Crystal record: Cu3Au2Ag3Sn4 (P2/m)

Cu3Au2Ag3Sn4 was modelled from Co3Au2Ag3Sn4 (P2/m; itself made from Pd3AuSn2 by substitution) by replacing Co by Cu.

The geometry is from PBE (Quantum ESPRESSO, 60 Ry cutoff) under symmetry constraints. Values from the machine-learned potential SevenNet-0 follow a separate relaxation.

Computing times, on virtual CPUs of a shared server
Method | k-points | One run
PBE (Quantum ESPRESSO) | 6×7×4 | 6.3 min on 16 CPUs
r2SCAN+rVV10 (VASP) | 6×7×4 | not given
SevenNet-0 | n/a | under 1 s on 1 CPU
One run is the wall time to compute the 12-atom cell from scratch, at fixed geometry with those k-points, plus any analysis of its bands, orbitals and charges, which differs between methods.

The cell's proportions changed by 33% as it relaxed. A machine-learned potential finds that this structure, once disturbed, distorts and gains at least 14 meV per atom. The density of states is a broadened average over interpolated bands, and can be 20% or more from the value at the Fermi level itself.

Formation energy (eV/atom): PBE gives 0.031, SevenNet-0 gives 0.001
Volume per atom (Å³): PBE gives 19.46, SevenNet-0 gives 19.27
Bulk modulus (GPa): SevenNet-0 gives 61
Density of states within 0.4 eV of E_F (states/eV per atom): PBE gives 0.36

It has no band gap in PBE.

At 0 K, SevenNet-0 finds it unstable, with imaginary vibration at the zone centre (down to 49i cm⁻¹). In PBE it is unstable against its elements.

{"space_group": "P2/m (No. 10)", "abc_angstrom": [7.072, 4.012, 8.724], "angles": [90, 109.34, 90], "sites": [["Cu", "2m", 0.4414, 0, 0.185], ["Cu", "1b", 0, 0.5, 0], ["Ag", "2n", 0.2904, 0.5, 0.648], ["Ag", "1c", 0, 0, 0.5], ["Sn", "2n", 0.2394, 0.5, 0.3023], ["Sn", "2m", 0.8255, 0, 0.1332], ["Au", "1g", 0.5, 0, 0.5], ["Au", "1e", 0.5, 0.5, 0]]}